Relaxed structures: ZrPt4S5Se5

Sheets with different numbers of (001) layers were taken from layered ZrPt4S5Se5, stacked as in the bulk. Indices refer to the conventional cell of the ordered crystal (Cm). Each sheet stands free in vacuum, and its atoms and in-plane lattice relaxed.

ZrPt4S5Se5 (Cm), relaxed in r2SCAN+D3(BJ)-ATM:
{"group": "Cm", "cell": {"a": 30.849, "b": 3.649, "c": 5.722, "beta": 91.22}, "sites": [["Pt", "2a", 0.0988, 0.5, 0.9875], ["Pt", "2a", 0.1993, 0, 0.002], ["Pt", "2a", 0.3007, 0.5, 0.0177], ["Pt", "2a", 0.4042, 0, 0.0073], ["S", "2a", 0.0349, 0.5, 0.2327], ["S", "2a", 0.1323, 0, 0.2008], ["S", "2a", 0.2671, 0, 0.806], ["S", "2a", 0.4305, 0.5, 0.2558], ["S", "2a", 0.4643, 0, 0.7304], ["Se", "2a", 0.0686, 0, 0.7315], ["Se", "2a", 0.1661, 0.5, 0.7598], ["Se", "2a", 0.2325, 0.5, 0.2497], ["Se", "2a", 0.3373, 0, 0.2436], ["Se", "2a", 0.3681, 0.5, 0.7789], ["Zr", "2a", 0.4953, 0.5, 0.9963]]}

A sheet of ZrPt4S5Se5 (Cm), 1 layer, relaxed in r2SCAN+D3(BJ):
15
Lattice="15.4569 -0.0062 0 -0.4258 3.6091 0 0 0 16.0485" pbc="T T F"
Se 2.115 0.249 6.451
S 14.144 1.669 6.511
Se 4.911 2.409 6.662
Se 11.037 3.132 6.836
S 8.179 0.965 6.983
Pt 2.799 2.16 7.926
Zr 14.89 3.586 8.02
Pt 6.077 0.717 8.081
Pt 12.326 1.454 8.15
Pt 8.954 2.886 8.206
S 3.978 0.469 9.174
S 0.845 1.929 9.356
Se 10.257 1.21 9.516
Se 6.826 2.635 9.517
S 12.911 3.353 9.568

A sheet of ZrPt4S5Se5 (Cm), 1 layer, relaxed in rVV10:
15
Lattice="15.7232 -0.0051 0 -0.4328 3.669 0 0 0 16.0485" pbc="T T F"
Se 2.125 0.251 6.429
S 14.396 1.698 6.472
Se 4.997 2.45 6.629
Se 11.239 3.186 6.816
S 8.327 0.982 6.976
Pt 2.842 2.195 7.918
Zr 15.108 3.642 8.01
Pt 6.183 0.729 8.083
Pt 12.559 1.482 8.157
Pt 9.117 2.936 8.22
S 4.047 0.477 9.189
S 0.836 1.959 9.332
Se 10.449 1.233 9.558
Se 6.947 2.68 9.556
S 13.151 3.412 9.609

A sheet of ZrPt4S5Se5 (Cm), 1 layer, relaxed in r2SCAN+D3(BJ)-ATM:
15
Lattice="15.4663 -0.0057 0 -0.4259 3.6104 0 0 0 16.0485" pbc="T T F"
Se 2.116 0.25 6.455
S 14.152 1.67 6.511
Se 4.914 2.41 6.664
Se 11.044 3.133 6.837
S 8.184 0.966 6.984
Pt 2.802 2.161 7.927
Zr 14.897 3.588 8.02
Pt 6.081 0.717 8.08
Pt 12.333 1.455 8.15
Pt 8.96 2.887 8.205
S 3.983 0.47 9.173
S 0.846 1.93 9.353
Se 10.263 1.211 9.514
Se 6.832 2.636 9.515
S 12.917 3.354 9.567

A sheet of ZrPt4S5Se5 (Cm), 2 layers, relaxed in r2SCAN+D3(BJ):
30
Lattice="15.4715 -0.0091 0 -0.4269 3.6182 0 0 0 21.585" pbc="T T F"
Se 2.165 0.255 6.429
S 14.164 1.671 6.394
Se 4.974 2.421 6.652
Se 11.071 3.14 6.799
S 8.236 0.972 6.985
Pt 2.848 2.17 7.898
Zr 14.878 3.589 7.901
Pt 6.132 0.723 8.077
Pt 12.386 1.461 8.093
Pt 9.012 2.898 8.206
S 4.025 0.475 9.138
S 0.84 1.933 9.236
Se 10.331 1.219 9.487
Se 6.878 2.646 9.509
S 12.977 3.365 9.508
Se 1.955 0.231 12
Se 4.667 2.385 12.171
S 14.122 1.666 12.327
Se 10.898 3.12 12.408
S 8.007 0.945 12.465
Pt 2.595 2.14 13.52
Pt 5.89 0.695 13.552
Pt 12.158 1.434 13.729
Pt 8.777 2.87 13.698
Zr 15.024 3.607 13.769
S 3.832 0.452 14.719
Se 10.048 1.185 15.03
Se 6.632 2.617 14.983
S 12.803 3.345 15.074
S 0.792 1.928 15.201

A sheet of ZrPt4S5Se5 (Cm), 2 layers, relaxed in rVV10:
30
Lattice="15.7871 -0.0054 0 -0.4347 3.6844 0 0 0 21.585" pbc="T T F"
S 14.445 1.704 6.371
Se 2.192 0.259 6.466
Se 5.061 2.465 6.716
Se 11.274 3.198 6.801
S 8.376 0.988 7.054
Zr 15.138 3.654 7.898
Pt 2.881 2.208 7.97
Pt 12.637 1.491 8.112
Pt 6.238 0.736 8.176
Pt 9.184 2.951 8.277
S 4.079 0.481 9.244
S 0.795 1.962 9.253
S 13.249 3.431 9.546
Se 10.554 1.245 9.565
Se 7.02 2.696 9.631
Se 1.945 0.229 11.994
Se 4.806 2.435 12.071
S 14.42 1.701 12.192
S 8.232 0.971 12.381
Se 11.194 3.188 12.355
Pt 6.059 0.715 13.475
Pt 2.7 2.186 13.451
Pt 9.008 2.931 13.645
Pt 12.468 1.471 13.719
Zr 15.142 3.654 13.737
S 3.972 0.469 14.668
Se 6.82 2.672 14.943
Se 10.293 1.214 15.022
S 0.784 1.96 15.046
S 13.044 3.407 15.178

A sheet of ZrPt4S5Se5 (Cm), 2 layers, relaxed in r2SCAN+D3(BJ)-ATM:
30
Lattice="15.4844 -0.0083 0 -0.427 3.6197 0 0 0 21.585" pbc="T T F"
Se 2.165 0.255 6.397
S 14.184 1.673 6.369
Se 4.976 2.422 6.611
Se 11.085 3.143 6.759
S 8.242 0.972 6.939
Pt 2.852 2.172 7.862
Zr 14.895 3.592 7.878
Pt 6.138 0.724 8.032
Pt 12.395 1.462 8.056
Pt 9.02 2.899 8.158
S 4.032 0.476 9.101
S 0.848 1.935 9.209
Se 10.337 1.219 9.443
Se 6.887 2.647 9.463
S 12.981 3.366 9.474
Se 1.966 0.232 12.034
Se 4.68 2.387 12.22
S 14.125 1.666 12.345
Se 10.9 3.121 12.443
S 8.011 0.945 12.517
Pt 5.896 0.696 13.606
Pt 2.601 2.142 13.556
Pt 8.785 2.871 13.747
Pt 12.167 1.435 13.762
Zr 15.024 3.607 13.786
S 3.83 0.452 14.762
Se 6.64 2.618 15.036
Se 10.062 1.187 15.072
S 12.813 3.347 15.105
S 0.783 1.927 15.216
